Hexagonal MnMo3P4 from first principles

This crystal was derived from WMo3P4 (P-6m2; itself made from MoP by substitution) by replacing W by Mn.

We optimised the atoms and lattice with plane-wave PBEsol in VASP, keeping the symmetry. For comparison we relaxed it with the machine-learned potential SevenNet-l3i5.

Computing times, on virtual CPUs of a shared server
Method | k-points | One run
PBEsol (VASP) | 13×13×3 | 3.5 min on 2 CPUs
SevenNet-l3i5 | n/a | under 1 s on 1 CPU
One run is the wall time to compute the 8-atom cell from scratch, at fixed geometry with those k-points, plus any analysis of its bands, orbitals and charges, which differs between methods.

The density of states is a broadened average over interpolated bands, and can be 20% or more from the value at the Fermi level itself. The formation energy's elemental references include antiferromagnetic fcc Mn and orthorhombic P. Bulk MnMo3P4 was computed with parallel spins. At its relaxed geometry under PBEsol, the lower of two antiparallel starts ends within 15 meV per magnetic atom, so the true order is left open.

The crystal is hexagonal (P-6m2). Its primitive cell in extended XYZ format, in Å:
8
Lattice="3.1943 0 0 -1.5972 2.7663 0 0 0 12.2312" pbc="T T T"
P 0 1.844 1.318
P 0 1.844 4.517
P 0 1.844 7.714
P 0 1.844 10.913
Mo 0 0 2.926
Mo 0 0 6.116
Mo 0 0 9.305
Mn 0 0 0

At 0 K, SevenNet-l3i5 finds no imaginary vibration in a supercell of 32 atoms.

Property | PBEsol | SevenNet-l3i5
Formation energy (eV/atom) | −0.717 | −0.642
Spin moment per atom (μB) | 0.07 | n/a
Volume per atom (Å³) | 13.51 | 14.18
Bulk modulus (GPa) | n/a | 250
Density of states at E_F (states/eV per atom) | 0.50 | n/a

It has no band gap in PBEsol, and the states at the Fermi level are mainly Mo d and Mn d. In GPAW, PBEsol gives a spin moment per atom of 0.01 μB.